Computed properties of NbWZrN3 (P3m1)

This crystal was modelled from NbWMoN3 (P3m1; itself made from MoN by substitution) by replacing Mo by Zr.

Method
The DFT code relaxed the cell in PBEsol, with the DFT code's soft PAW datasets, plane waves to 420 eV, Gaussian smearing of 0.1 eV. A copy was also relaxed with the machine-learned potential MACE-MPA-0.

Computing times, on virtual CPUs of a shared Intel Xeon (Granite Rapids) server
Method | k-points | One run
PBEsol | 13×13×2 | 98 s on 1 CPU
r2SCAN | 13×13×2 | 55 s on 1 CPU
MACE-MPA-0 | n/a | under 1 s on 1 CPU
One run is the wall time to compute the 12-atom cell from scratch, at fixed geometry with those k-points, plus any analysis of its bands, orbitals and charges, which differs between methods.

A machine-learned potential finds that this structure, once disturbed, distorts and gains at least 17 meV per atom. The density of states is a broadened average over interpolated bands, and can be 20% or more from the value at the Fermi level itself.

Structure
{"space_group": "P3m1 (No. 156)", "abc_angstrom": [2.932, 2.932, 17.448], "angles": [90, 90, 120], "sites": [["N", "1c", 0.6667, 0.3333, 0.0813], ["N", "1b", 0.3333, 0.6667, 0.2401], ["N", "1c", 0.6667, 0.3333, 0.4187], ["N", "1b", 0.3333, 0.6667, 0.58], ["N", "1c", 0.6667, 0.3333, 0.7575], ["N", "1b", 0.3333, 0.6667, 0.9232], ["Nb", "1a", 0, 0, 0.4994], ["Nb", "1a", 0, 0, 0.8367], ["Zr", "1a", 0, 0, 0.3311], ["Zr", "1a", 0, 0, 0.668], ["W", "1a", 0, 0, 0.0013], ["W", "1a", 0, 0, 0.1627]]}

Stability
At 0 K, MACE-MPA-0 finds it unstable, with imaginary vibration in a supercell of 48 atoms (down to 97i cm⁻¹).

Properties
Formation energy (eV/atom): PBEsol gives −0.986, MACE-MPA-0 gives −0.804
Volume per atom (Å³): PBEsol gives 10.83, MACE-MPA-0 gives 11.16
Bulk modulus (GPa): MACE-MPA-0 gives 324
Density of states within 0.4 eV of E_F (states/eV per atom): PBEsol gives 0.40

It has no band gap in PBEsol, and the states at the Fermi level are mainly Nb d, Zr d and W d.